Relaxed structures: HfGe3Si2N8

One point defect at a time was put into HfGe3Si2N8: N vacancy (next to 2 Ge and 2 Si); N vacancy (next to 3 Ge and 1 Si); Ge vacancy. The perfect cell has 28 atoms. Its lattice was held, and the atoms relaxed.

A neutral N vacancy (next to 2 Ge and 2 Si) in HfGe3Si2N8 (R3m), 28-atom cell, relaxed in r2SCAN:
27
Lattice="-2.9205 5.0585 0 2.9205 5.0585 0 0 -3.3724 -9.4599" pbc="T T T"
N 0.043 0.025 -8.861
N -1.661 2.414 -8.935
N 1.637 2.426 -8.86
N -0.001 5.264 -8.86
Hf -0.026 3.357 -8.284
Si 0.028 6.761 -7.746
Si 0.003 0.002 -7.091
N 0.008 -1.77 -6.527
N -1.529 0.892 -6.527
N 1.509 0.871 -6.5
N -0.014 3.364 -6.298
Ge -1.453 2.533 -5.27
Ge 1.451 2.531 -5.344
Ge -0.003 5.05 -5.344
N 1.331 4.141 -4.203
N -0.047 6.717 -4.24
N -0.004 1.939 -4.093
N -1.243 4.086 -4.093
Hf 0.038 0.022 -3.536
Si 0.156 3.463 -3.05
Si -0.054 6.713 -2.393
N 1.325 2.577 -1.82
N -0.027 4.917 -1.82
N -0.043 -0.025 -1.578
Ge -0.031 1.702 -0.589
Ge -1.463 4.181 -0.589
Ge 1.463 4.217 -0.551

A neutral N vacancy (next to 2 Ge and 2 Si) in HfGe3Si2N8 (R3m), 28-atom cell, relaxed in PBEsol:
27
Lattice="-2.9225 5.062 0 2.9225 5.062 0 0 -3.3746 -9.4684" pbc="T T T"
N 0.033 0.019 -8.879
N -1.663 2.415 -8.939
N 1.633 2.427 -8.866
N -0.005 5.263 -8.866
Hf -0.029 3.358 -8.29
Si 0.023 6.762 -7.745
Si 0 0 -7.1
N 0.008 -1.772 -6.537
N -1.531 0.893 -6.537
N 1.513 0.873 -6.515
N -0.016 3.365 -6.306
Ge -1.456 2.534 -5.275
Ge 1.455 2.533 -5.348
Ge -0.002 5.055 -5.348
N 1.336 4.146 -4.206
N -0.043 6.725 -4.239
N -0.001 1.94 -4.091
N -1.243 4.091 -4.091
Hf 0.04 0.023 -3.542
Si 0.156 3.465 -3.048
Si -0.044 6.724 -2.389
N 1.33 2.58 -1.823
N -0.023 4.924 -1.823
N -0.042 -0.024 -1.584
Ge -0.03 1.7 -0.59
Ge -1.466 4.186 -0.59
Ge 1.46 4.217 -0.554

A neutral N vacancy (next to 3 Ge and 1 Si) in HfGe3Si2N8 (R3m), 28-atom cell, relaxed in r2SCAN:
27
Lattice="-2.9205 5.0585 0 2.9205 5.0585 0 0 -3.3724 -9.4599" pbc="T T T"
N 0 0 -8.921
N -1.647 2.421 -8.873
N 1.647 2.421 -8.873
N 0 5.275 -8.873
Hf 0 3.372 -8.29
Si 0 6.745 -7.757
Si 0 0 -7.14
N 0 -1.75 -6.558
N -1.516 0.875 -6.558
N 1.516 0.875 -6.558
N 0 3.372 -6.308
Ge -1.451 2.534 -5.357
Ge 1.451 2.534 -5.357
Ge 0 5.048 -5.357
N 0 1.899 -4.146
N -1.276 4.109 -4.146
N 1.276 4.109 -4.146
Hf 0 0 -3.524
Si 0 3.372 -2.991
Si 0 6.745 -2.32
N -1.377 2.577 -1.756
N 1.377 2.577 -1.756
N 0 4.963 -1.756
N 0 0 -1.556
Ge 0 1.677 -0.574
Ge -1.468 4.22 -0.574
Ge 1.468 4.22 -0.574

A neutral N vacancy (next to 3 Ge and 1 Si) in HfGe3Si2N8 (R3m), 28-atom cell, relaxed in PBEsol:
27
Lattice="-2.9225 5.062 0 2.9225 5.062 0 0 -3.3746 -9.4684" pbc="T T T"
N 0 0 -8.935
N -1.646 2.424 -8.878
N 1.646 2.424 -8.878
N 0 5.275 -8.878
Hf 0 3.375 -8.294
Si 0 6.749 -7.754
Si 0 0 -7.144
N 0 -1.755 -6.564
N -1.52 0.877 -6.564
N 1.52 0.877 -6.564
N 0 3.375 -6.313
Ge -1.452 2.536 -5.357
Ge 1.452 2.536 -5.357
Ge 0 5.052 -5.357
N 0 1.897 -4.144
N -1.279 4.113 -4.144
N 1.279 4.113 -4.144
Hf 0 0 -3.527
Si 0 3.375 -2.988
Si 0 6.749 -2.335
N -1.381 2.577 -1.772
N 1.381 2.577 -1.772
N 0 4.969 -1.772
N 0 0 -1.559
Ge 0 1.678 -0.575
Ge -1.469 4.223 -0.575
Ge 1.469 4.223 -0.575

A neutral Ge vacancy in HfGe3Si2N8 (R3m), 28-atom cell, relaxed in r2SCAN:
27
Lattice="-2.9205 5.0585 0 2.9205 5.0585 0 0 -3.3724 -9.4599" pbc="T T T"
N 0.019 -0.024 -9.023
N -1.656 2.327 -8.98
N 0.036 5.02 -8.954
N 1.693 2.335 -8.935
Hf 0.026 3.111 -8.066
Si 0.067 6.396 -7.838
Si 0.034 0.17 -7.144
N 1.527 1.058 -6.762
N -1.378 1.195 -6.756
N 0.047 -1.326 -6.202
N 0.157 3.532 -6.111
Ge 1.495 2.406 -5.477
Ge -1.377 2.659 -5.444
N -0.051 1.745 -4.262
N -0.05 7.382 -4.101
Hf 0.009 -0.375 -3.887
N -1.049 4.571 -3.88
N 0.181 4.412 -3.224
Si 0.03 2.686 -2.882
Si -0.007 6.84 -2.432
N 0.042 5.089 -1.884
N -0.041 -0.19 -1.762
N 1.369 2.43 -1.79
N -1.35 2.473 -1.826
Ge -1.491 4.169 -0.714
Ge 1.509 4.149 -0.634
Ge 0.004 1.588 -0.492

A neutral Ge vacancy in HfGe3Si2N8 (R3m), 28-atom cell, relaxed in PBEsol:
27
Lattice="-2.9225 5.062 0 2.9225 5.062 0 0 -3.3746 -9.4684" pbc="T T T"
N 0.016 -0.024 -9.031
N -1.655 2.331 -8.985
N 0.036 5.01 -8.959
N 1.695 2.334 -8.937
Hf 0.025 3.102 -8.061
Si 0.064 6.409 -7.851
Si 0.029 0.171 -7.155
N 1.521 1.064 -6.772
N -1.376 1.209 -6.769
N 0.037 -1.327 -6.205
N 0.149 3.556 -6.108
Ge 1.493 2.418 -5.482
Ge -1.385 2.664 -5.446
N -0.049 1.735 -4.278
N -0.044 7.392 -4.107
Hf 0.01 -0.378 -3.889
N -1.042 4.584 -3.87
N 0.18 4.421 -3.218
Si 0.036 2.681 -2.892
Si -0.003 6.843 -2.434
N 0.046 5.083 -1.891
N -0.041 -0.197 -1.774
N 1.375 2.427 -1.79
N -1.347 2.468 -1.83
Ge -1.488 4.17 -0.718
Ge 1.512 4.144 -0.635
Ge 0.002 1.59 -0.496
